Relaxed structures: Pb2ZrSnO6

In Pb2ZrSnO6, every Pb atom was replaced by Sr or Ba. Each began in the structure of Pb2ZrSnO6, and the atoms and the lattice relaxed within its symmetry.

Sr2ZrSnO6 (P4/mmm), unstable to distortion according to a learned potential, relaxed in PBEsol (VASP):
{"group": "P4/mmm", "cell": {"a": 5.781, "c": 4.117}, "sites": [["O", "1a", 0, 0, 0], ["O", "1c", 0.5, 0.5, 0], ["O", "4k", 0.2514, 0.2514, 0.5], ["Sn", "1d", 0.5, 0.5, 0.5], ["Sr", "2f", 0, 0.5, 0], ["Zr", "1b", 0, 0, 0.5]]}

Ba2ZrSnO6 (C2/m), held on the lattice of Pb2ZrSnO6, relaxed in PBEsol (VASP):
{"group": "C2/m", "cell": {"a": 8.276, "b": 8.203, "c": 4.161, "beta": 90.94}, "sites": [["Ba", "4e", 0.25, 0.25, 0], ["O", "2a", 0, 0, 0], ["O", "2b", 0, 0.5, 0], ["O", "4h", 0, 0.2512, 0.5], ["O", "4i", 0.2491, 0.5, 0.5001], ["Sn", "2d", 0, 0.5, 0.5], ["Zr", "2c", 0, 0, 0.5]]}
